Relaxed structures: MgTiO3

Hydrostatic pressure was applied to MgTiO3. The atoms and the lattice relaxed at each pressure.

MgTiO3 (I4/mcm), at 2 GPa, relaxed in PBE (Quantum ESPRESSO):
{"group": "I4/mcm", "cell": {"a": 5.291, "c": 7.524}, "sites": [["Mg", "4b", 0, 0.5, 0.25], ["O", "4a", 0, 0, 0.25], ["O", "8h", 0.1672, 0.3328, 0], ["Ti", "4c", 0, 0, 0]]}

MgTiO3 (I4/mcm), at 4 GPa, relaxed in PBE (Quantum ESPRESSO):
{"group": "I4/mcm", "cell": {"a": 5.267, "c": 7.509}, "sites": [["Mg", "4b", 0, 0.5, 0.25], ["O", "4a", 0, 0, 0.25], ["O", "8h", 0.1668, 0.3332, 0], ["Ti", "4c", 0, 0, 0]]}

MgTiO3 (I4/mcm), at 6 GPa, relaxed in PBE (Quantum ESPRESSO):
{"group": "I4/mcm", "cell": {"a": 5.245, "c": 7.496}, "sites": [["Mg", "4b", 0, 0.5, 0.25], ["O", "4a", 0, 0, 0.25], ["O", "8h", 0.1663, 0.3337, 0], ["Ti", "4c", 0, 0, 0]]}
